Relaxed structures: Nb2W2SSe7

One point defect at a time was put into Nb2W2SSe7: Se vacancy (site 4 of 7); Nb vacancy (site 1 of 2); W-on-Nb antisite (site 1 of 2). The perfect cell has 48 atoms. Its lattice was held, and the atoms relaxed.

A neutral Se vacancy (site 4 of 7) in Nb2W2SSe7 (P3m1), 48-atom cell, relaxed in PBE+D3(BJ):
{"group": "P3m1", "cell": {"a": 6.659, "c": 25.195}, "sites": [["Nb", "1a", 0, 0, 0.8723], ["Nb", "1b", "1/3", "2/3", 0.1274], ["Nb", "3d", 0.0002, 0.5001, 0.8725], ["Nb", "3d", 0.3633, 0.1816, 0.1274], ["S", "1a", 0, 0, 0.5611], ["S", "3d", 0, 0.5, 0.5611], ["Se", "1a", 0, 0, 0.1836], ["Se", "1a", 0, 0, 0.6872], ["Se", "1b", "1/3", "2/3", 0.3125], ["Se", "1b", "1/3", "2/3", 0.4444], ["Se", "1b", "1/3", "2/3", 0.8044], ["Se", "1b", "1/3", "2/3", 0.9408], ["Se", "3d", 0, 0.5, 0.6872], ["Se", "3d", 0.0025, 0.5012, 0.0572], ["Se", "3d", 0.3322, 0.1661, 0.3123], ["Se", "3d", 0.3332, 0.1666, 0.9405], ["Se", "3d", 0.3336, 0.1668, 0.8044], ["Se", "3d", 0.3338, 0.1669, 0.4445], ["Se", "3d", 0.5003, 0.0006, 0.1972], ["W", "1a", 0, 0, 0.3786], ["W", "1b", "1/3", "2/3", 0.6205], ["W", "3d", 0.3333, 0.1667, 0.6205], ["W", "3d", 0.5001, 0.0002, 0.3783]]}

A neutral Nb vacancy (site 1 of 2) in Nb2W2SSe7 (P3m1), 48-atom cell, relaxed in PBE+D3(BJ):
{"group": "P3m1", "cell": {"a": 6.659, "c": 25.195}, "sites": [["Nb", "1c", "2/3", "1/3", 0.8729], ["Nb", "3d", 0.0108, 0.5054, 0.126], ["Nb", "3d", 0.1677, 0.3354, 0.8732], ["S", "1c", "2/3", "1/3", 0.561], ["S", "3d", 0.1667, 0.3333, 0.561], ["Se", "1a", 0, 0, 0.3124], ["Se", "1a", 0, 0, 0.4443], ["Se", "1a", 0, 0, 0.8052], ["Se", "1a", 0, 0, 0.9406], ["Se", "1c", "2/3", "1/3", 0.0598], ["Se", "1c", "2/3", "1/3", 0.1923], ["Se", "1c", "2/3", "1/3", 0.687], ["Se", "3d", 0, 0.5, 0.8046], ["Se", "3d", 0.0001, 0.5001, 0.4444], ["Se", "3d", 0.1662, 0.3324, 0.1936], ["Se", "3d", 0.1666, 0.3333, 0.6871], ["Se", "3d", 0.1677, 0.3354, 0.0577], ["Se", "3d", 0.5002, 0.0004, 0.3123], ["Se", "3d", 0.5004, 0.0008, 0.9412], ["W", "1a", 0, 0, 0.6203], ["W", "1c", "2/3", "1/3", 0.3785], ["W", "3d", 0, 0.5, 0.6203], ["W", "3d", 0.1667, 0.3335, 0.3783]]}

A neutral W-on-Nb antisite (site 1 of 2) in Nb2W2SSe7 (P3m1), 48-atom cell, relaxed in PBE+D3(BJ):
{"group": "P3m1", "cell": {"a": 6.659, "c": 25.195}, "sites": [["Nb", "1a", 0, 0, 0.8735], ["Nb", "3d", 0.0006, 0.5003, 0.8734], ["Nb", "3d", 0.3207, 0.1604, 0.1262], ["S", "1a", 0, 0, 0.561], ["S", "3d", 0.5, 0, 0.561], ["Se", "1a", 0, 0, 0.0556], ["Se", "1a", 0, 0, 0.1969], ["Se", "1a", 0, 0, 0.6871], ["Se", "1b", "1/3", "2/3", 0.3115], ["Se", "1b", "1/3", "2/3", 0.4437], ["Se", "1b", "1/3", "2/3", 0.805], ["Se", "1b", "1/3", "2/3", 0.9416], ["Se", "3d", 0.0025, 0.5013, 0.1926], ["Se", "3d", 0.0027, 0.5013, 0.0597], ["Se", "3d", 0.3333, 0.1666, 0.4437], ["Se", "3d", 0.3334, 0.1667, 0.8052], ["Se", "3d", 0.3335, 0.1668, 0.3116], ["Se", "3d", 0.3336, 0.1668, 0.9414], ["Se", "3d", 0.5, 0, 0.6871], ["W", "1a", 0, 0, 0.3776], ["W", "1b", "1/3", "2/3", 0.1262], ["W", "1b", "1/3", "2/3", 0.6204], ["W", "3d", 0.0001, 0.5, 0.3777], ["W", "3d", 0.3333, 0.1667, 0.6204]]}
